Relaxed structures: Ti2W2C3

In Ti2W2C3, every Ti atom was replaced by V, Zr or Nb. Each began in the structure of Ti2W2C3, and the atoms and the lattice relaxed within its symmetry.

Ti2W2C3 (Imm2), relaxed in PBEsol:
{"group": "Imm2", "cell": {"a": 4.252, "b": 4.281, "c": 8.565}, "sites": [["C", "2a", 0, 0, 0.0028], ["C", "2b", 0, 0.5, 0.2478], ["C", "2b", 0, 0.5, 0.7492], ["Ti", "2a", 0, 0, 0.2379], ["Ti", "2b", 0, 0.5, 0.9997], ["W", "2a", 0, 0, 0.7621], ["W", "2b", 0, 0.5, 0.5004]]}

Ti2W2C3 (Imm2), relaxed in r2SCAN+D3(BJ)-ATM+SOC:
{"group": "Imm2", "cell": {"a": 4.267, "b": 4.298, "c": 8.588}, "sites": [["C", "2a", 0, 0, 0.0029], ["C", "2b", 0, 0.5, 0.2479], ["C", "2b", 0, 0.5, 0.7491], ["Ti", "2a", 0, 0, 0.2377], ["Ti", "2b", 0, 0.5, 0.9996], ["W", "2a", 0, 0, 0.7625], ["W", "2b", 0, 0.5, 0.5003]]}

V2W2C3 (Imm2), relaxed in PBEsol:
{"group": "Imm2", "cell": {"a": 4.185, "b": 4.225, "c": 8.329}, "sites": [["C", "2a", 0, 0, 0.9964], ["C", "2b", 0, 0.5, 0.2544], ["C", "2b", 0, 0.5, 0.7452], ["V", "2a", 0, 0, 0.7627], ["V", "2b", 0, 0.5, 0.4993], ["W", "2a", 0, 0, 0.2428], ["W", "2b", 0, 0.5, 0.9992]]}

Zr2W2C3 (Imm2), relaxed in PBEsol:
{"group": "Imm2", "cell": {"a": 4.366, "b": 4.534, "c": 8.942}, "sites": [["C", "2a", 0, 0, 0.9973], ["C", "2b", 0, 0.5, 0.2549], ["C", "2b", 0, 0.5, 0.7413], ["W", "2a", 0, 0, 0.7671], ["W", "2b", 0, 0.5, 0.4991], ["Zr", "2a", 0, 0, 0.2408], ["Zr", "2b", 0, 0.5, 0.9994]]}

Zr2W2C3 (Imm2), relaxed in r2SCAN+D3(BJ)-ATM+SOC:
{"group": "Imm2", "cell": {"a": 4.382, "b": 4.561, "c": 8.979}, "sites": [["C", "2a", 0, 0, 0.9975], ["C", "2b", 0, 0.5, 0.2547], ["C", "2b", 0, 0.5, 0.7411], ["W", "2a", 0, 0, 0.768], ["W", "2b", 0, 0.5, 0.4989], ["Zr", "2a", 0, 0, 0.2406], ["Zr", "2b", 0, 0.5, 0.9993]]}

Nb2W2C3 (Imm2), relaxed in PBEsol:
{"group": "Imm2", "cell": {"a": 4.34, "b": 4.378, "c": 8.632}, "sites": [["C", "2a", 0, 0, 0.9989], ["C", "2b", 0, 0.5, 0.252], ["C", "2b", 0, 0.5, 0.7472], ["Nb", "2a", 0, 0, 0.2429], ["Nb", "2b", 0, 0.5, 0.9998], ["W", "2a", 0, 0, 0.7593], ["W", "2b", 0, 0.5, 0.4998]]}

Zr2W2C3 (Imm2), held on the lattice of Ti2W2C3, relaxed in r2SCAN:
{"group": "Imm2", "cell": {"a": 4.273, "b": 4.311, "c": 8.614}, "sites": [["C", "2a", 0, 0, 0.9983], ["C", "2b", 0, 0.5, 0.2544], ["C", "2b", 0, 0.5, 0.7414], ["W", "2a", 0, 0, 0.7595], ["W", "2b", 0, 0.5, 0.4997], ["Zr", "2a", 0, 0, 0.247], ["Zr", "2b", 0, 0.5, 0.9998]]}

Zr2W2C3 (Imm2), held on the lattice of Ti2W2C3, relaxed in PBEsol:
{"group": "Imm2", "cell": {"a": 4.252, "b": 4.281, "c": 8.565}, "sites": [["C", "2a", 0, 0, 0.9982], ["C", "2b", 0, 0.5, 0.2543], ["C", "2b", 0, 0.5, 0.7417], ["W", "2a", 0, 0, 0.7588], ["W", "2b", 0, 0.5, 0.4998], ["Zr", "2a", 0, 0, 0.2473], ["Zr", "2b", 0, 0.5, 0.9998]]}
